Relaxed structures: In3AlP2Sb2

In In3AlP2Sb2, one Sb atom in 8 was replaced by As or Sn. All runs used one cell of 32 atoms, in which the atoms and the lattice relaxed.

As substituting for Sb in In3AlP2Sb2 (Cmm2), 1 in 8, relaxed in r2SCAN:
32
Lattice="0.0042 8.5738 6.1062 0.0042 -8.5738 6.1062 8.6403 0 -6.1002" pbc="T T T"
In 6.491 2.234 -2.983
In 6.484 -2.134 -2.882
P 4.339 2.08 -1.498
P 8.63 2.243 -1.493
P 8.63 6.331 -1.493
P 8.62 -6.331 -1.423
P 8.62 -2.243 -1.423
P 4.338 -2.074 -1.435
Al 4.331 0.014 -0.205
Al 8.534 -4.287 -0.091
In 8.638 0.017 -0.116
In 4.42 -4.287 -0.024
As 6.59 -4.287 1.46
Sb 2.265 -0.004 1.466
Sb 6.379 -0.014 1.465
Sb 6.586 4.287 1.467
In 6.495 -2.234 3.124
In 2.144 -6.416 3.231
In 2.144 -2.158 3.231
In 6.488 2.134 3.224
In 2.183 2.154 3.223
In 2.183 6.42 3.223
P 4.344 -2.08 4.609
P 4.342 2.074 4.671
Al 4.335 -0.014 5.901
Al 0.012 4.287 5.9
In 4.313 -4.287 5.994
In 8.642 -0.017 5.99
Sb 2.037 -4.287 7.569
Sb 2.269 0.004 7.572
Sb 6.383 0.014 7.571
Sb 2.083 4.287 7.563

As substituting for Sb in In3AlP2Sb2 (Cmm2), 1 in 8, relaxed in PBEsol:
32
Lattice="0.0039 8.5349 6.0781 0.0039 -8.5349 6.0781 8.5977 0 -6.0726" pbc="T T T"
In 6.459 2.223 -2.967
In 6.453 -2.124 -2.865
P 4.319 2.08 -1.494
P 8.587 2.223 -1.49
P 8.587 6.312 -1.49
P 8.579 -6.311 -1.417
P 8.579 -2.224 -1.417
P 4.316 -2.074 -1.43
Al 4.308 0.015 -0.217
Al 8.491 -4.267 -0.101
In 8.596 0.018 -0.109
In 4.398 -4.267 -0.018
As 6.559 -4.267 1.456
Sb 2.26 -0.005 1.461
Sb 6.341 -0.013 1.459
Sb 6.559 4.267 1.462
In 6.462 -2.223 3.111
In 2.133 -6.385 3.219
In 2.133 -2.149 3.219
In 2.173 2.144 3.21
In 6.456 2.124 3.213
In 2.173 6.391 3.21
P 4.322 -2.08 4.584
P 4.32 2.074 4.648
Al 4.312 -0.015 5.861
Al 0.01 4.267 5.861
In 4.293 -4.267 5.972
In 8.6 -0.018 5.969
Sb 2.023 -4.267 7.535
Sb 2.264 0.005 7.539
Sb 6.345 0.013 7.537
Sb 2.066 4.267 7.528

As substituting for Sb in In3AlP2Sb2 (Cmm2), 1 in 8, relaxed in HSE06:
32
Lattice="0.0043 8.5635 6.1009 0.0043 -8.5635 6.1009 8.6308 0 -6.0948" pbc="T T T"
In 6.484 2.229 -2.978
In 6.477 -2.131 -2.88
P 4.334 2.08 -1.497
P 8.621 2.237 -1.493
P 8.621 6.326 -1.493
P 8.612 -6.327 -1.425
P 8.612 -2.237 -1.425
P 4.333 -2.074 -1.437
Al 4.325 0.014 -0.203
Al 8.528 -4.282 -0.091
In 8.628 0.016 -0.115
In 4.414 -4.282 -0.025
As 6.58 -4.282 1.461
Sb 2.26 -0.003 1.466
Sb 6.373 -0.014 1.465
Sb 6.577 4.282 1.467
In 6.488 -2.229 3.123
In 2.143 -6.409 3.227
In 2.143 -2.155 3.227
In 6.481 2.131 3.221
In 2.181 2.151 3.22
In 2.181 6.413 3.22
P 4.339 -2.08 4.604
P 4.337 2.074 4.664
Al 4.33 -0.014 5.898
Al 0.012 4.282 5.897
In 4.309 -4.282 5.989
In 8.633 -0.016 5.986
Sb 2.038 -4.282 7.564
Sb 2.265 0.003 7.567
Sb 6.377 0.014 7.566
Sb 2.083 4.282 7.558

Sn substituting for Sb in In3AlP2Sb2 (Cmm2), 1 in 8, relaxed in r2SCAN:
32
Lattice="-0.0033 8.5179 6.2078 -0.0033 -8.5179 6.2078 8.6894 0 -6.2124" pbc="T T T"
In 6.507 -2.106 -2.932
In 6.504 2.218 -2.907
P 4.327 -2.047 -1.51
P 4.336 2.048 -1.48
Al 4.339 -0.008 -0.202
Sn 6.652 -4.259 1.427
Sb 6.408 -0.051 1.481
Sb 2.281 0.005 1.475
Sb 6.618 4.259 1.481
In 2.183 -6.393 3.255
In 6.501 -2.218 3.301
In 2.183 -2.125 3.255
In 2.152 2.128 3.267
In 6.504 2.106 3.275
In 2.152 6.39 3.267
P 0.012 -6.321 4.684
P 0.012 -2.197 4.684
P 4.333 -2.048 4.728
P 4.323 2.047 4.697
P -0.001 2.204 4.733
P -0.001 6.314 4.733
Al -0.001 -4.259 5.967
Al 4.336 0.008 6.006
Al 0.011 4.259 6.02
In 4.323 -4.259 6.116
In 0 -0.011 6.109
In 4.373 4.259 6.11
Sb 2.042 -4.259 7.689
Sb 2.278 -0.005 7.683
Sb 6.405 0.051 7.689
Sb 2.077 4.259 7.686
In -0.003 0.011 12.316

Sn substituting for Sb in In3AlP2Sb2 (Cmm2), 1 in 8, relaxed in PBEsol:
32
Lattice="-0.0033 8.4686 6.1838 -0.0033 -8.4686 6.1838 8.6431 0 -6.1884" pbc="T T T"
In 6.472 -2.092 -2.921
In 6.47 2.211 -2.892
P 4.303 -2.047 -1.507
P 4.313 2.047 -1.476
Al 4.319 -0.009 -0.212
Sn 6.624 -4.234 1.421
Sb 6.369 -0.056 1.479
Sb 2.277 0.006 1.469
Sb 6.588 4.234 1.475
In 2.172 -6.358 3.246
In 2.172 -2.111 3.246
In 6.467 -2.211 3.292
In 2.139 2.115 3.259
In 6.469 2.092 3.262
In 2.139 6.354 3.259
P 0.012 -6.295 4.662
P 0.012 -2.174 4.662
P 4.31 -2.047 4.707
P 4.3 2.047 4.677
P -0.002 2.18 4.714
P -0.002 6.289 4.714
Al -0.002 -4.234 5.928
Al 4.316 0.009 5.972
Al 0.01 4.234 5.986
In 4.298 -4.234 6.103
In -0.001 -0.013 6.095
In 4.35 4.234 6.093
Sb 2.019 -4.234 7.66
Sb 2.273 -0.006 7.653
Sb 6.366 0.056 7.663
Sb 2.062 4.234 7.656
In -0.004 0.013 12.278
